Relaxed structures: Na4MoN2O2

One point defect at a time was put into Na4MoN2O2: O vacancy (4-fold site); Mo vacancy. The perfect cell has 36 atoms. Its lattice was held, and the atoms relaxed.

Na4MoN2O2 (P-1), relaxed in r2SCAN:
{"group": "P-1", "cell": {"a": 5.844, "b": 5.868, "c": 8.808, "alpha": 82.91, "beta": 71.78, "gamma": 68.94}, "sites": [["Mo", "2i", 0.3414, 0.7199, 0.7626], ["N", "2i", 0.2055, 0.9622, 0.6375], ["N", "2i", 0.3446, 0.456, 0.3534], ["Na", "2i", 0.0205, 0.2612, 0.4422], ["Na", "2i", 0.1101, 0.7227, 0.1833], ["Na", "2i", 0.2591, 0.2385, 0.0165], ["Na", "2i", 0.4449, 0.2419, 0.5988], ["O", "2i", 0.1407, 0.5163, 0.8141], ["O", "2i", 0.3477, 0.8435, 0.9469]]}

A neutral O vacancy (4-fold site) in Na4MoN2O2 (P-1), 36-atom cell, relaxed in HSE06:
35
Lattice="-3.7324 5.4911 -0.0047 3.0463 -0.0903 -8.4149 -7.961 -5.4816 0.0236" pbc="T T T"
Na -6.593 1.262 -8.325
Na -0.733 1.194 -8.242
O -4.389 0.775 -7.931
O 1.488 0.757 -7.928
O -4.223 -2.902 -6.879
Na -2.244 -1.603 -6.871
Na -8.118 -1.637 -6.835
O -2.119 2.568 -6.831
Mo -5.65 -4.015 -6.4
Mo -3.566 1.466 -6.404
N -6.781 -3.048 -5.427
N -8.731 0.173 -5.378
N -2.926 0.162 -5.374
N -4.693 2.438 -5.437
Na -4.794 -1.382 -5.026
Na -2.658 4.117 -5.042
Na -6.73 1.379 -4.659
Na -0.886 1.393 -4.684
Na -1.921 -1.44 -3.765
Na -7.745 -1.441 -3.681
Na -3.868 1.294 -3.386
Na -5.954 -4.205 -3.347
N -3.94 -2.505 -2.959
N -5.709 -0.225 -3.017
N 0.116 -0.232 -3.029
N -1.823 2.976 -2.977
Mo -3.03 3.893 -2.071
Mo -5.08 -1.541 -1.994
O -6.529 -2.639 -1.568
Na -6.428 1.518 -1.517
Na -0.594 1.511 -1.528
O -4.399 2.828 -1.432
O -4.292 -0.878 -0.445
Na -7.904 -1.303 -0.192
Na -2.065 -1.308 -0.108

A neutral O vacancy (4-fold site) in Na4MoN2O2 (P-1), 36-atom cell, relaxed in PBEsol:
35
Lattice="-3.7362 5.4892 0.0049 3.0442 -0.1085 -8.3935 -7.9347 -5.4562 0.019" pbc="T T T"
Na -6.576 1.261 -8.298
Na -0.726 1.189 -8.204
O 1.485 0.727 -7.917
O -4.381 0.763 -7.91
O -4.183 -2.894 -6.859
Na -8.073 -1.602 -6.821
Na -2.223 -1.593 -6.841
O -2.095 2.564 -6.812
Mo -5.622 -4.005 -6.393
Mo -3.55 1.465 -6.385
N -6.763 -3.025 -5.41
N -4.68 2.454 -5.405
N -8.711 0.172 -5.343
N -2.908 0.151 -5.339
Na -4.788 -1.373 -5.012
Na -2.67 4.113 -5.028
Na -6.714 1.386 -4.656
Na -0.881 1.386 -4.685
Na -7.729 -1.425 -3.668
Na -1.917 -1.444 -3.738
Na -3.852 1.288 -3.37
Na -5.921 -4.188 -3.346
N -3.928 -2.513 -2.952
N -5.702 -0.208 -3.025
N 0.119 -0.229 -3.031
N -1.83 2.957 -2.973
Mo -5.077 -1.533 -1.981
Mo -3.031 3.888 -2.05
O -6.538 -2.629 -1.567
Na -6.428 1.506 -1.514
Na -0.605 1.497 -1.528
O -4.413 2.825 -1.423
O -4.285 -0.855 -0.432
Na -7.9 -1.29 -0.187
Na -2.068 -1.311 -0.115

A neutral O vacancy (4-fold site) in Na4MoN2O2 (P-1), 36-atom cell, relaxed in r2SCAN:
35
Lattice="-3.7305 5.4791 0.0131 3.0606 -0.1065 -8.376 -7.9573 -5.4698 0.0277" pbc="T T T"
Na -6.562 1.259 -8.258
Na -0.714 1.181 -8.179
O -4.369 0.75 -7.895
O 1.502 0.723 -7.906
O -4.187 -2.902 -6.832
Na -8.102 -1.63 -6.79
Na -2.233 -1.601 -6.824
O -2.085 2.559 -6.78
Mo -5.632 -4.019 -6.367
Mo -3.546 1.454 -6.36
N -6.772 -3.042 -5.389
N -4.678 2.436 -5.385
N -2.907 0.143 -5.318
N -8.715 0.153 -5.311
Na -4.79 -1.384 -5.004
Na -2.66 4.106 -5.014
Na -0.877 1.386 -4.669
Na -6.718 1.375 -4.634
Na -1.912 -1.453 -3.721
Na -7.736 -1.453 -3.643
Na -5.934 -4.204 -3.318
Na -3.849 1.28 -3.341
N -5.707 -0.223 -3.014
N 0.121 -0.227 -3.024
N -1.821 2.952 -2.963
N -3.935 -2.52 -2.941
Mo -5.083 -1.543 -1.974
Mo -3.025 3.876 -2.041
O -6.549 -2.642 -1.561
Na -6.415 1.498 -1.498
Na -0.585 1.501 -1.52
O -4.417 2.803 -1.425
O -4.296 -0.865 -0.416
Na -7.899 -1.304 -0.179
Na -2.073 -1.316 -0.122

A neutral Mo vacancy in Na4MoN2O2 (P-1), 36-atom cell, relaxed in HSE06 (doubtful: the result may have an error that comes from the set-up or the analysis):
35
Lattice="-3.7324 5.4911 -0.0047 3.0463 -0.0903 -8.4149 -7.961 -5.4816 0.0236" pbc="T T T"
Na -0.158 3.757 -8.262
Na -6.365 1.375 -8.075
O 1.411 0.714 -7.865
O -4.242 0.625 -7.633
Na -2.376 -1.453 -6.781
O -2.119 2.581 -6.777
O -4.166 -3.015 -6.701
Mo -5.811 -3.854 -6.373
Mo -3.505 1.498 -6.197
N -6.921 -2.567 -5.908
Na -2.845 4.286 -5.479
N -4.67 2.56 -5.348
Na -0.718 1.589 -5.216
N -2.775 0.323 -5.052
N -5.614 -4.997 -5.019
Na -4.787 -1.271 -4.981
Na -6.873 1.608 -4.663
Na -7.727 -1.109 -4.278
Na -1.912 -1.575 -3.329
Na -4.123 1.428 -3.183
N -5.928 -0.199 -3.058
N -4.152 -2.482 -2.919
N -2.071 3.449 -2.896
Na -5.696 -4.46 -2.732
N -1.529 2.532 -2.629
Mo -5.312 -1.509 -1.998
O -6.713 -2.609 -1.51
O -4.691 2.866 -1.508
Na -6.549 1.52 -1.436
Na -8.03 -4.483 -1.094
O -9.923 -0.231 -0.966
O -4.495 -0.871 -0.441
Na -2.273 -1.392 -0.173
Na -8.093 -1.218 -0.193
Na -3.949 1.29 -0.044

A neutral Mo vacancy in Na4MoN2O2 (P-1), 36-atom cell, relaxed in PBEsol (doubtful: the result may have an error that comes from the set-up or the analysis):
35
Lattice="-3.7362 5.4892 0.0049 3.0442 -0.1085 -8.3935 -7.9347 -5.4562 0.019" pbc="T T T"
Na -6.309 1.448 -8.05
O -4.18 0.612 -7.75
O 1.423 0.636 -7.782
Na -0.122 4.021 -7.579
Na -2.342 -1.419 -6.823
O -2.067 2.6 -6.816
O -4.176 -2.975 -6.721
Mo -5.747 -3.911 -6.303
Mo -3.474 1.489 -6.294
N -6.895 -2.686 -5.689
N -4.685 2.533 -5.456
Na -2.859 4.283 -5.495
N -2.779 0.292 -5.119
Na -0.812 1.603 -5.089
Na -4.781 -1.297 -4.99
N -9.121 0.362 -5.018
Na -6.839 1.49 -4.666
Na -7.714 -1.302 -3.938
Na -1.914 -1.601 -3.457
Na -4.053 1.395 -3.282
N -5.837 -0.199 -3.088
N -4.106 -2.534 -2.937
N -1.781 2.787 -2.79
Na -5.703 -4.484 -2.728
N -2.542 3.621 -2.72
Mo -5.246 -1.516 -2.005
O -4.655 2.862 -1.659
O -6.707 -2.587 -1.552
Na -6.481 1.495 -1.499
Na -8.059 -4.434 -1.081
O -9.986 -0.207 -0.813
O -4.408 -0.841 -0.47
Na -2.186 -1.4 -0.275
Na -8.102 -1.236 -0.226
Na -3.817 1.409 -0.112

A neutral Mo vacancy in Na4MoN2O2 (P-1), 36-atom cell, relaxed in r2SCAN (doubtful: the result may have an error that comes from the set-up or the analysis):
35
Lattice="-3.7305 5.4791 0.0131 3.0606 -0.1065 -8.376 -7.9573 -5.4698 0.0277" pbc="T T T"
Na -0.192 3.802 -8.087
Na -6.354 1.376 -8.039
O 1.451 0.653 -7.84
O -4.229 0.588 -7.629
O -4.151 -2.997 -6.682
Na -2.358 -1.462 -6.74
O -2.089 2.566 -6.749
Mo -5.775 -3.888 -6.335
Mo -3.488 1.47 -6.183
N -6.918 -2.621 -5.826
Na -2.831 4.256 -5.426
N -4.662 2.534 -5.324
Na -0.742 1.589 -5.102
N -5.513 -5.053 -4.995
Na -4.781 -1.288 -4.967
N -2.76 0.286 -5.023
Na -6.85 1.544 -4.632
Na -7.719 -1.212 -4.102
Na -1.893 -1.593 -3.344
Na -4.056 1.423 -3.158
N -5.882 -0.189 -3.049
N -4.116 -2.499 -2.893
N -2.262 3.562 -2.813
Na -5.679 -4.445 -2.733
N -1.589 2.674 -2.74
Mo -5.284 -1.507 -1.974
O -6.716 -2.611 -1.521
O -4.652 2.868 -1.488
Na -6.505 1.496 -1.41
Na -8.071 -4.455 -1.156
O -9.946 -0.235 -0.947
O -4.48 -0.853 -0.405
Na -2.276 -1.399 -0.184
Na -8.104 -1.251 -0.186
Na -3.886 1.311 -0.005
